Relaxed structures: LuVO4

In LuVO4, a fraction x of the V atoms was replaced by Bi. Every composition used one cell of 12 atoms with 2 of these sites, and the atoms and the lattice relaxed.

LuVO4 (I41/a), relaxed in HSE06:
{"group": "I4_1/a", "origin": 2, "cell": {"a": 4.97, "c": 11.053}, "sites": [["Lu", "4b", 0, 0.25, 0.625], ["O", "16f", 0.1471, 0.4952, 0.7948], ["V", "4a", 0, 0.25, 0.125]]}

Lu2VBiO8 (I-4), relaxed in PBEsol:
{"group": "I-4", "cell": {"a": 5.127, "c": 10.928}, "sites": [["Bi", "2d", 0, 0.5, 0.75], ["Lu", "2a", 0, 0, 0], ["Lu", "2c", 0, 0.5, 0.25], ["O", "8g", 0.1792, 0.7756, 0.4151], ["O", "8g", 0.184, 0.2108, 0.8411], ["V", "2b", 0, 0, 0.5]]}

Lu2VBiO8 (I-4), relaxed in r2SCAN:
{"group": "I-4", "cell": {"a": 5.14, "c": 10.988}, "sites": [["Bi", "2d", 0, 0.5, 0.75], ["Lu", "2a", 0, 0, 0], ["Lu", "2c", 0, 0.5, 0.25], ["O", "8g", 0.1767, 0.7746, 0.416], ["O", "8g", 0.1812, 0.2114, 0.8397], ["V", "2b", 0, 0, 0.5]]}

LuBiO4 (I41/a), unstable to distortion according to a learned potential, relaxed in PBEsol:
{"group": "I4_1/a", "origin": 2, "cell": {"a": 5.251, "c": 10.938}, "sites": [["Bi", "4a", 0, 0.25, 0.125], ["Lu", "4b", 0, 0.25, 0.625], ["O", "16f", 0.2092, 0.4908, 0.7769]]}

LuBiO4 (I41/a), unstable to distortion according to a learned potential, relaxed in r2SCAN:
{"group": "I4_1/a", "origin": 2, "cell": {"a": 5.264, "c": 11.011}, "sites": [["Bi", "4a", 0, 0.25, 0.125], ["Lu", "4b", 0, 0.25, 0.625], ["O", "16f", 0.2045, 0.49, 0.7792]]}
